Relaxed structures: TaNbN2

In TaNbN2, a fraction x of the N atoms was replaced by C. Every composition used one cell of 12 atoms with 6 of these sites, and the atoms and the lattice relaxed.

TaNbN2 (Pm), relaxed in r2SCAN (VASP):
{"group": "Pm", "cell": {"a": 5.219, "b": 2.909, "c": 9.041, "beta": 90.01}, "sites": [["N", "1a", 0.1073, 0, 0.5017], ["N", "1a", 0.1928, 0, 0.1951], ["N", "1a", 0.1987, 0, 0.8042], ["N", "1a", 0.6102, 0, 0.9984], ["N", "1a", 0.6927, 0, 0.3046], ["N", "1a", 0.6984, 0, 0.6962], ["Nb", "1a", 0.4992, 0, 0.4999], ["Nb", "1b", 0.4981, 0.5, 0.1662], ["Nb", "1b", 0.9969, 0.5, 0.3337], ["Ta", "1a", 0.0008, 0, 0], ["Ta", "1b", 0.0018, 0.5, 0.667], ["Ta", "1b", 0.5031, 0.5, 0.8331]]}

Ta3Nb3CN5 (Pm), relaxed in PBE (VASP):
{"group": "Pm", "cell": {"a": 5.232, "b": 2.924, "c": 9.143, "beta": 90.04}, "sites": [["C", "1a", 0.6077, 0, 0.0004], ["N", "1a", 0.109, 0, 0.4987], ["N", "1a", 0.19, 0, 0.8023], ["N", "1a", 0.1943, 0, 0.1986], ["N", "1a", 0.6941, 0, 0.6926], ["N", "1a", 0.6982, 0, 0.3072], ["Nb", "1a", 0.5007, 0, 0.5004], ["Nb", "1b", 0.499, 0.5, 0.8332], ["Nb", "1b", 0.9975, 0.5, 0.6656], ["Ta", "1a", 0.0059, 0, 0.9998], ["Ta", "1b", 0.0009, 0.5, 0.3344], ["Ta", "1b", 0.5027, 0.5, 0.1669]]}

Ta3Nb3C5N (Pm), relaxed in PBE (VASP):
{"group": "Pm", "cell": {"a": 5.211, "b": 3.006, "c": 9.213, "beta": 91.18}, "sites": [["C", "1a", 0.098, 0, 0.4904], ["C", "1a", 0.1562, 0, 0.1894], ["C", "1a", 0.2455, 0, 0.7747], ["C", "1a", 0.6042, 0, 0.0143], ["C", "1a", 0.7397, 0, 0.7229], ["N", "1a", 0.6602, 0, 0.314], ["Nb", "1a", 0.5029, 0, 0.5201], ["Nb", "1b", 0.0161, 0.5, 0.6615], ["Nb", "1b", 0.5209, 0.5, 0.8406], ["Ta", "1a", 0.0113, 0, 0.9727], ["Ta", "1b", 0.4714, 0.5, 0.1682], ["Ta", "1b", 0.9737, 0.5, 0.3313]]}

TaNbC2 (Pm), relaxed in PBE (VASP):
{"group": "Pm", "cell": {"a": 5.173, "b": 3.028, "c": 9.301, "beta": 90.2}, "sites": [["C", "1a", 0.097, 0, 0.4889], ["C", "1a", 0.1407, 0, 0.1874], ["C", "1a", 0.2559, 0, 0.7722], ["C", "1a", 0.6009, 0, 0.0122], ["C", "1a", 0.6416, 0, 0.3123], ["C", "1a", 0.755, 0, 0.7278], ["Nb", "1a", 0.5143, 0, 0.5278], ["Nb", "1b", 0.4614, 0.5, 0.1663], ["Nb", "1b", 0.9625, 0.5, 0.3339], ["Ta", "1a", 0.0143, 0, 0.971], ["Ta", "1b", 0.0279, 0.5, 0.6595], ["Ta", "1b", 0.5285, 0.5, 0.8408]]}
